Relaxed structures: CoCuAl2

One point defect at a time was put into CoCuAl2: Co vacancy; Al-on-Co antisite; Al-on-Cu antisite. The perfect cell has 32 atoms. Its lattice was held, and the atoms relaxed.

A neutral Co vacancy in CoCuAl2 (Fm-3m), 32-atom cell, relaxed in r2SCAN:
{"group": "Fm-3m", "cell": {"a": 11.555}, "sites": [["Al", "32f", 0.1252, 0.1252, 0.3748], ["Al", "32f", 0.1255, 0.1255, 0.1255], ["Co", "4b", 0, 0, 0.5], ["Co", "24d", 0, 0.25, 0.25], ["Cu", "8c", 0.25, 0.25, 0.25], ["Cu", "24e", 0, 0, 0.2519]]}

A neutral Co vacancy in CoCuAl2 (Fm-3m), 32-atom cell, relaxed in PBEsol:
{"group": "Fm-3m", "cell": {"a": 11.548}, "sites": [["Al", "32f", 0.1251, 0.1251, 0.1251], ["Al", "32f", 0.1253, 0.1253, 0.3747], ["Co", "4b", 0, 0, 0.5], ["Co", "24d", 0, 0.25, 0.25], ["Cu", "8c", 0.25, 0.25, 0.25], ["Cu", "24e", 0, 0, 0.2521]]}

A neutral Al-on-Co antisite in CoCuAl2 (Fm-3m), 32-atom cell, relaxed in r2SCAN:
{"group": "Fm-3m", "cell": {"a": 11.555}, "sites": [["Al", "4a", 0, 0, 0], ["Al", "32f", 0.1239, 0.1239, 0.3761], ["Al", "32f", 0.1307, 0.1307, 0.1307], ["Co", "4b", 0, 0, 0.5], ["Co", "24d", 0, 0.25, 0.25], ["Cu", "8c", 0.25, 0.25, 0.25], ["Cu", "24e", 0, 0, 0.2467]]}

A neutral Al-on-Co antisite in CoCuAl2 (Fm-3m), 32-atom cell, relaxed in PBEsol:
{"group": "Fm-3m", "cell": {"a": 11.548}, "sites": [["Al", "4a", 0, 0, 0], ["Al", "32f", 0.1238, 0.1238, 0.3762], ["Al", "32f", 0.1308, 0.1308, 0.1308], ["Co", "4b", 0, 0, 0.5], ["Co", "24d", 0, 0.25, 0.25], ["Cu", "8c", 0.25, 0.25, 0.25], ["Cu", "24e", 0, 0, 0.2465]]}

A neutral Al-on-Cu antisite in CoCuAl2 (Fm-3m), 32-atom cell, relaxed in r2SCAN:
{"group": "Fm-3m", "cell": {"a": 11.555}, "sites": [["Al", "4b", 0, 0, 0.5], ["Al", "32f", 0.1243, 0.1243, 0.1243], ["Al", "32f", 0.1286, 0.1286, 0.3714], ["Co", "8c", 0.25, 0.25, 0.25], ["Co", "24e", 0, 0, 0.2548], ["Cu", "4a", 0, 0, 0], ["Cu", "24d", 0, 0.25, 0.25]]}

A neutral Al-on-Cu antisite in CoCuAl2 (Fm-3m), 32-atom cell, relaxed in PBEsol:
{"group": "Fm-3m", "cell": {"a": 11.548}, "sites": [["Al", "4b", 0, 0, 0.5], ["Al", "32f", 0.1243, 0.1243, 0.1243], ["Al", "32f", 0.1287, 0.1287, 0.3713], ["Co", "8c", 0.25, 0.25, 0.25], ["Co", "24e", 0, 0, 0.2549], ["Cu", "4a", 0, 0, 0], ["Cu", "24d", 0, 0.25, 0.25]]}
